Computed properties of PbAs4Se7 (P-3m1)

This crystal was derived from SnSb4Se7 (P-3m1) by replacing Sb by As, then replacing Sn by Pb.

VASP relaxed the cell in r2SCAN+rVV10, with PBE PAW potentials (As, Se, Pb_d), a 500 eV cutoff, Gaussian smearing of 0.02 eV. That geometry also served for the hybrid HSE06 (VASP). A copy was also relaxed with rev-vdW-DF2 (VASP).

Computing times, on virtual CPUs of a shared Intel Xeon server
Method | k-points | One run
r2SCAN+rVV10 (VASP) | 7×7×1 | not given
rev-vdW-DF2 (VASP) | 7×7×1 | not given
MS2 (GPAW) | 7×7×1 | 4.5 min on 2 CPUs
SCAN+rVV10 (VASP) | 7×7×1 | not given
r2SCAN0 (VASP) | 4×4×1 | not given
HSE06 (VASP) | 4×4×1 | not given
One run is the wall time to compute the 12-atom cell from scratch, at fixed geometry with those k-points, plus any analysis of its bands, orbitals and charges, which differs between methods.

Spin-orbit coupling is left out of the properties listed below, though the crystal holds Pb.

The crystal is trigonal (P-3m1). Its primitive cell in fractional coordinates:
a, b, c = 3.851, 3.851, 22.312 Å; α, β, γ = 90°, 90°, 120°
Se 0 0 0.5
Se 0 0 0.2303
Se 0 0 0.7697
Se 0.3333 0.6667 0.6413
Se 0.6667 0.3333 0.3587
Se 0.3333 0.6667 0.9096
Se 0.6667 0.3333 0.0904
Pb 0 0 0
As 0.3333 0.6667 0.1676
As 0.6667 0.3333 0.8324
As 0.3333 0.6667 0.4229
As 0.6667 0.3333 0.5771

Property | Method and value
Band gap (eV) | r2SCAN+rVV10 gives 0.50, HSE06 gives 0.72, rev-vdW-DF2 gives 0.15
Formation energy (eV/atom) | r2SCAN+rVV10 gives −0.166, rev-vdW-DF2 gives −0.179
Volume per atom (Å³) | r2SCAN+rVV10 gives 23.87, rev-vdW-DF2 gives 23.87
Harmonic-mean electron mass (m_e) | r2SCAN+rVV10 gives 0.170

In r2SCAN+rVV10 the gap is direct; the valence edge is mainly Se p; the conduction edge is mainly As p and Se s. r2SCAN0 typically makes a semiconductor's gap 0.7 eV too wide. The hybrid r2SCAN0 in the program VASP disagrees on the band gap, giving 1.42 eV.